Relaxed structures: LiCd

Films of LiCd were cut with (001), (110), (111) or (311) faces. Each has the bulk's composition, and bare surfaces. The in-plane lattice was held at the bulk's, and all atoms relaxed.

The (001) surface of LiCd (Fd-3m), 11.3 Å film, relaxed in LDA (GPAW):
14
Lattice="4.5785 0 0 0 4.5785 0 0 0 22.7144" pbc="T T F"
Li 0 2.289 6.35
Cd 2.289 0 6.571
Cd 2.289 2.289 8.108
Li 0 0 8.189
Cd 0 2.289 9.744
Li 2.289 0 9.828
Cd 0 0 11.357
Li 2.289 2.289 11.357
Li 0 2.289 12.887
Cd 2.289 0 12.971
Li 0 0 14.526
Cd 2.289 2.289 14.606
Cd 0 2.289 16.144
Li 2.289 0 16.364

The (110) surface of LiCd (Fd-3m), 9.2 Å film, relaxed in LDA (GPAW):
16
Lattice="4.5785 0 0 0 6.475 0 0 0 19.8691" pbc="T T F"
Cd 2.289 3.324 6.542
Cd 0 4.77 6.542
Li 0 1.724 6.556
Li 2.289 6.37 6.556
Cd 2.289 1.627 8.75
Cd 0 6.466 8.75
Li 0 3.243 8.89
Li 2.289 4.851 8.89
Li 2.289 0.005 10.979
Li 0 1.614 10.979
Cd 2.289 3.229 11.119
Cd 0 4.865 11.119
Cd 0 0.087 13.327
Cd 2.289 1.532 13.327
Li 0 3.133 13.313
Li 2.289 4.961 13.313

The (111) surface of LiCd (Fd-3m), 11.2 Å film, relaxed in LDA (GPAW):
12
Lattice="4.5785 0 0 -2.2893 3.9651 0 0 0 23.2825" pbc="T T F"
Li 0 2.643 6.603
Cd 0 0 7.586
Cd 2.289 1.322 8.252
Li 0 2.643 9.402
Li 0 0 10.324
Cd 2.289 1.322 11.095
Cd 0 2.643 12.187
Li 0 0 12.958
Li 2.289 1.322 13.88
Cd 0 2.643 15.03
Cd 0 0 15.696
Li 2.289 1.322 16.68

The (311) surface of LiCd (Fd-3m), 7.8 Å film, relaxed in LDA (GPAW):
16
Lattice="4.5785 0 0 -2.2893 7.5926 0 0 0 20.3225" pbc="T T F"
Cd 2.289 5.197 6.816
Li 2.289 2.346 6.996
Li 0 6.892 7.457
Cd 0 4.03 7.931
Cd 0 1.226 8.26
Li 2.289 6.248 9.127
Li 2.289 3.515 9.586
Cd 2.289 0.724 9.882
Cd 0 5.488 10.44
Li 0 2.697 10.736
Li 2.289 7.557 11.195
Cd 2.289 4.986 12.063
Cd 2.289 2.182 12.392
Li 0 6.913 12.865
Li 0 3.866 13.326
Cd 0 1.015 13.506
